LaAg5S4 (C2/m)

The starting structure is a calculated one from the Alexandria database (agm006025043).

How was it computed?
Structure relaxed by r2SCAN in the program VASP. Also run on that structure: the hybrid HSE06 (VASP). Relaxed separately: PBEsol (VASP).

Computing times, on virtual CPUs of a shared Intel Xeon server
Method | k-points | One run
r2SCAN (VASP) | 4×4×6 | 2.5 min on 4 CPUs
PBEsol (VASP) | 4×4×6 | 2.9 min on 2 CPUs
r2SCAN-L (VASP) | 4×4×6 | 7 min on 12 CPUs
PBE0-1/3 (VASP) | 2×2×4 | 2.8 min on 16 CPUs
HSE06 (VASP) | 2×2×4 | 4 min on 16 CPUs
One run is the wall time to compute the 10-atom cell from scratch, at fixed geometry with those k-points, plus any analysis of its bands, orbitals and charges, which differs between methods. Semilocal runs correct the energies, forces and stresses of HSE06 (VASP) for a coarse k-mesh, and a single run's time leaves them out.

A machine-learned potential finds that this structure, once disturbed, distorts and gains at least 13 meV per atom. The formation energy's elemental references include the S8 molecule. The HSE06 k-mesh is coarse, which can put its gap about 0.1 eV off.

Where are the atoms?
Monoclinic, C2/m (No. 12), with a = 8.166 Å, b = 14.091 Å, c = 4.259 Å, β = 115.1°
S 4h (0, 0.2930, 1/2), 4i (0.765, 0, 0.210)
Ag 2a (0, 0, 0), 8j (0.232, 0.3209, 0.219)
La 2d (0, 1/2, 1/2)

La has 6 S at 2.88 to 2.92 Å.

What is known of its stability?
At 0 K, the machine-learned potential PET-OMAD-S finds it unstable, with imaginary vibration at the zone centre (down to 42i cm⁻¹).

What does the calculation predict?
Band gap (eV): r2SCAN gives 0.53, HSE06 gives 1.16, PBEsol gives 0.00
Formation energy (eV/atom): r2SCAN gives −0.686, PBEsol gives −0.552
Volume per atom (Å³): r2SCAN gives 22.19, PBEsol gives 21.02
Harmonic-mean electron mass (m_e): r2SCAN gives 0.144
Harmonic-mean hole mass (m_e): r2SCAN gives 0.70

In r2SCAN the valence edge is mainly Ag d and S p; the conduction edge is mainly Ag s and S s. PBE0-1/3 typically makes a semiconductor's gap 1.1 eV too wide. The hybrid PBE0-1/3 in the program VASP disagrees on the band gap, giving 2.41 eV. mBJ in the program VASP has no result, as it failed a test of convergence.